Tetragonal Hf4AlCN4 from first principles

Hf4AlCN4 was built from Ti4CrCN4 (I4mm; itself made from TiN by substitution) by replacing Ti by Hf, then replacing Cr by Al.

Method
VASP relaxed the cell in r2SCAN, with PBE PAW potentials (C, N, Al, Hf_pv), a 520 eV cutoff, Gaussian smearing of 0.1 eV. A copy was also relaxed with the machine-learned potential MACE-MPA-0 and MS0 (VASP).

Computing times, on virtual CPUs of a shared Intel Xeon server
Method | k-points | One run
r2SCAN (VASP) | 10×10×10 | 1.8 min on 4 CPUs
MS0 (VASP) | 10×10×10 | 64 s on 8 CPUs
MACE-MPA-0 | n/a | under 1 s on 1 CPU
One run is the wall time to compute the 10-atom cell from scratch, at fixed geometry with those k-points, plus any analysis of its bands, orbitals and charges, which differs between methods.

The formation energy's elemental references include diamond-cubic C. MS0 is the first meta-GGA “made simple”. The density of states is a broadened average over interpolated bands, and can be 20% or more from the value at the Fermi level itself.

Properties
Method | Formation energy (eV/atom) | Volume per atom (Å³) | Density of states at E_F (states/eV per atom)
r2SCAN | −1.655 | 11.23 | 0.20
MACE-MPA-0 | −1.467 | 11.39 | n/a
MS0 | −1.457 | 11.16 | 0.19

It has no band gap in r2SCAN, and the states at the Fermi level are mainly Hf d.

Stability
At 0 K, MACE-MPA-0 finds it unstable, with imaginary vibration at the zone centre (down to 194i cm⁻¹).

Structure
The crystal is tetragonal (I4mm). Its primitive cell in POSCAR format:
Hf4AlCN4
1.0
0 -3.1786 0
-3.1786 0 0
1.5893 -1.5893 -11.1149
C N Hf Al
1 4 4 1
Direct
0.4983 0.5017 0.0035
0.8895 0.1105 0.221
0.2992 0.7008 0.4015
0.7097 0.2903 0.5807
0.1026 0.8974 0.7947
0.0006 0.9994 0.9989
0.3986 0.6014 0.2027
0.2024 0.7976 0.5953
0.5989 0.4011 0.8022
0.8003 0.1997 0.3994